Cu6Zn2N (Fm-3m)

This crystal was built from Ni6Zn2N (Fm-3m) by replacing Ni by Cu.

How was it computed?
The geometry is from r2SCAN (our DFT code, 500 eV cutoff) under symmetry constraints. Values from the hybrid HSE06 (our DFT code) follow a separate relaxation.

Computing times, on virtual CPUs of a shared AMD EPYC server
Method | k-points | One run
r2SCAN (our DFT code) | 8×8×8 | 32 s on 1 CPU
r2SCAN+rVV10 (our DFT code) | 8×8×8 | 17 s on 1 CPU
r2SCAN-L (VASP) | 8×8×8 | not given
HISS (our DFT code) | 8×8×8 | 42 s on 8 CPUs
HSE06 (our DFT code) | 8×8×8 | 44 s on 8 CPUs
One run is the wall time to compute the 9-atom cell from scratch, at fixed geometry with those k-points, plus any analysis of its bands, orbitals and charges, which differs between methods.

The resistivity is only the part that phonons cause in a perfect, ordered crystal, by the Boltzmann equation with harmonic phonons and no thermal expansion. In tests, half of 74 compounds measured 1.1 to 2 times r2SCAN's value, or 1.2 to 2.1 times PBEsol's, in part from their defects. A quarter measured more, carbides often several times as much, and a few about a third less than was computed. With a mean free path under about 3 nm a real metal's resistivity begins to saturate. That is left out, and may be why PBEsol puts titanium's and vanadium's about 25% high. Vanadium's is 60% high in r2SCAN, which makes its coupling too strong. HSE06 tends to make a metal's bands too wide and its moments too large, so a GGA is often nearer to measurement.

Where are the atoms?
The crystal is cubic (Fm-3m). Its primitive cell in fractional coordinates:
a, b, c = 5.294, 5.294, 5.294 Å; α, β, γ = 60°, 60°, 60°
N 0 0 0
Cu 0.7396 0.2604 0.2604
Cu 0.2604 0.7396 0.7396
Cu 0.2604 0.7396 0.2604
Cu 0.7396 0.2604 0.7396
Cu 0.2604 0.2604 0.7396
Cu 0.7396 0.7396 0.2604
Zn 0.25 0.25 0.25
Zn 0.75 0.75 0.75

What does the calculation predict?
Formation energy (eV/atom): r2SCAN gives 0.145, HSE06 gives 0.190
Volume per atom (Å³): r2SCAN gives 11.66, HSE06 gives 12.10
Resistivity from phonons at 300 K (mean over directions), in μΩ cm: r2SCAN gives 58.3

It has no band gap in r2SCAN. It has none in HISS or HSE06 either.

What is known of its stability?
At 0 K, r2SCAN finds no imaginary vibration in a supercell of 72 atoms. In r2SCAN it is unstable against its elements.